Relaxed structures: WTiO4

Films of WTiO4 with (010) faces were cut to different thicknesses. Each has the bulk's composition, and bare surfaces. Indices refer to the conventional cell of the ordered crystal (Cmmm). On the tetragonal axes of the simpler crystal in which Ti and W aren't told apart, (010) is of the type {110}. The in-plane lattice was held at the bulk's, and all atoms relaxed.

The (010) surface of WTiO4 (Cmmm), 3.5 Å film, relaxed in PBE (GPAW):
6
Lattice="2.8726 0 0 0 6.6813 0 0 0 15.8816" pbc="T T F"
O 1.436 0 6.656
W 0 0 7.941
O 0 2.021 7.941
Ti 1.436 3.341 7.941
O 0 4.661 7.941
O 1.436 0 9.225

The (010) surface of WTiO4 (Cmmm), 6.9 Å film, relaxed in PBE (GPAW):
12
Lattice="2.8726 0 0 0 6.6813 0 0 0 19.3445" pbc="T T F"
O 1.436 0 6.396
W 0 0 7.711
O 0 2.006 7.875
O 0 4.675 7.875
Ti 1.436 3.341 8.248
O 1.436 0 9.225
O 1.436 3.341 10.12
Ti 1.436 0 11.097
O 0 1.334 11.47
O 0 5.347 11.47
W 0 3.341 11.634
O 1.436 3.341 12.949

The (010) surface of WTiO4 (Cmmm), 10.4 Å film, relaxed in PBE (GPAW):
18
Lattice="2.8726 0 0 0 6.6813 0 0 0 22.8074" pbc="T T F"
O 1.436 0 6.547
W 0 0 7.849
O 0 2.007 7.834
O 0 4.675 7.834
Ti 1.436 3.341 8.083
O 1.436 0 9.291
O 1.436 3.341 9.942
Ti 1.436 0 11.404
O 0 1.362 11.404
W 0 3.341 11.404
O 0 5.319 11.404
O 1.436 3.341 12.865
O 1.436 0 13.516
Ti 1.436 3.341 14.724
W 0 0 14.958
O 0 2.007 14.973
O 0 4.675 14.973
O 1.436 0 16.26

The (010) surface of WTiO4 (Cmmm), 13.9 Å film, relaxed in PBE (GPAW):
24
Lattice="2.8726 0 0 0 6.6813 0 0 0 26.2704" pbc="T T F"
O 1.436 0 6.499
W 0 0 7.8
O 0 2.01 7.847
O 0 4.672 7.847
Ti 1.436 3.341 8.153
O 1.436 0 9.239
O 1.436 3.341 10.009
Ti 1.436 0 11.306
O 0 1.373 11.362
O 0 5.308 11.362
W 0 3.341 11.501
O 1.436 3.341 12.924
O 1.436 0 13.346
W 0 0 14.769
O 0 1.968 14.908
O 0 4.713 14.908
Ti 1.436 3.341 14.964
O 1.436 0 16.261
O 1.436 3.341 17.031
Ti 1.436 0 18.117
O 0 1.331 18.424
O 0 5.35 18.424
W 0 3.341 18.47
O 1.436 3.341 19.771
